Relaxed structures: WTe2

Biaxial strain was applied to WTe2 in the (0001) plane. Positive strain is tensile. The atoms and the rest of the lattice relaxed, so that the only stress is the imposed one.

WTe2 (R3m), relaxed in r2SCAN+rVV10 (VASP):
{"group": "R3m", "cell": {"a": 3.549, "c": 21.498}, "sites": [["Te", "3a", 0, 0, 0.583], ["Te", "3a", 0, 0, 0.7503], ["W", "3a", 0, 0, 0]]}

WTe2 (R3m), -1.5% biaxial strain in the (0001) plane, relaxed in r2SCAN+rVV10 (VASP):
{"group": "R3m", "cell": {"a": 3.495, "c": 21.72}, "sites": [["Te", "3a", 0, 0, 0.5828], ["Te", "3a", 0, 0, 0.7504], ["W", "3a", 0, 0, 0]]}

WTe2 (R3m), -1.5% biaxial strain in the (0001) plane, relaxed in rev-vdW-DF2 (Quantum ESPRESSO):
{"group": "R3m", "cell": {"a": 3.502, "c": 21.477}, "sites": [["Te", "3a", 0, 0, 0.2476], ["Te", "3a", 0, 0, 0.4191], ["W", "3a", 0, 0, 0]]}

WTe2 (R3m), -1.5% biaxial strain in the (0001) plane, relaxed in LDA (GPAW):
{"group": "R3m", "cell": {"a": 3.419, "c": 21.069}, "sites": [["Te", "3a", 0, 0, 0.2471], ["Te", "3a", 0, 0, 0.4197], ["W", "3a", 0, 0, 0]]}

WTe2 (R3m), +1.5% biaxial strain in the (0001) plane, relaxed in r2SCAN+rVV10 (VASP) (doubtful: two programs disagree under rev-vdW-DF2):
{"group": "R3m", "cell": {"a": 3.602, "c": 21.28}, "sites": [["Te", "3a", 0, 0, 0.583], ["Te", "3a", 0, 0, 0.7502], ["W", "3a", 0, 0, 0]]}

WTe2 (R3m), +1.5% biaxial strain in the (0001) plane, relaxed in rev-vdW-DF2 (Quantum ESPRESSO) (doubtful: two programs disagree under rev-vdW-DF2):
{"group": "R3m", "cell": {"a": 3.609, "c": 21.009}, "sites": [["Te", "3a", 0, 0, 0.581], ["Te", "3a", 0, 0, 0.7523], ["W", "3a", 0, 0, 0]]}

WTe2 (R3m), +1.5% biaxial strain in the (0001) plane, relaxed in LDA (GPAW):
{"group": "R3m", "cell": {"a": 3.523, "c": 20.579}, "sites": [["Te", "3a", 0, 0, 0.2471], ["Te", "3a", 0, 0, 0.4197], ["W", "3a", 0, 0, 0]]}

WTe2 (R3m), +3% biaxial strain in the (0001) plane, relaxed in r2SCAN+rVV10 (VASP) (doubtful: two programs disagree under rev-vdW-DF2):
{"group": "R3m", "cell": {"a": 3.655, "c": 21.058}, "sites": [["Te", "3a", 0, 0, 0.2498], ["Te", "3a", 0, 0, 0.4169], ["W", "3a", 0, 0, 0]]}

WTe2 (R3m), +3% biaxial strain in the (0001) plane, relaxed in rev-vdW-DF2 (Quantum ESPRESSO) (doubtful: two programs disagree under rev-vdW-DF2):
{"group": "R3m", "cell": {"a": 3.662, "c": 20.774}, "sites": [["Te", "3a", 0, 0, 0.581], ["Te", "3a", 0, 0, 0.7522], ["W", "3a", 0, 0, 0]]}

WTe2 (R3m), +3% biaxial strain in the (0001) plane, relaxed in LDA (GPAW):
{"group": "R3m", "cell": {"a": 3.575, "c": 20.332}, "sites": [["Te", "3a", 0, 0, 0.5803], ["Te", "3a", 0, 0, 0.753], ["W", "3a", 0, 0, 0]]}

WTe2 (R3m), +3% biaxial strain in the (0001) plane, other dimensions held, relaxed in r2SCAN+rVV10 (VASP) (doubtful: two programs disagree under rev-vdW-DF2):
{"group": "R3m", "cell": {"a": 3.655, "c": 21.497}, "sites": [["Te", "3a", 0, 0, 0.2514], ["Te", "3a", 0, 0, 0.4153], ["W", "3a", 0, 0, 0]]}

WTe2 (R3m), +3% biaxial strain in the (0001) plane, other dimensions held, relaxed in rev-vdW-DF2 (Quantum ESPRESSO) (doubtful: two programs disagree under rev-vdW-DF2):
{"group": "R3m", "cell": {"a": 3.662, "c": 21.243}, "sites": [["Te", "3a", 0, 0, 0.5828], ["Te", "3a", 0, 0, 0.7505], ["W", "3a", 0, 0, 0]]}

WTe2 (R3m), +3% biaxial strain in the (0001) plane, other dimensions held, relaxed in LDA (GPAW):
{"group": "R3m", "cell": {"a": 3.575, "c": 20.832}, "sites": [["Te", "3a", 0, 0, 0.5822], ["Te", "3a", 0, 0, 0.751], ["W", "3a", 0, 0, 0]]}
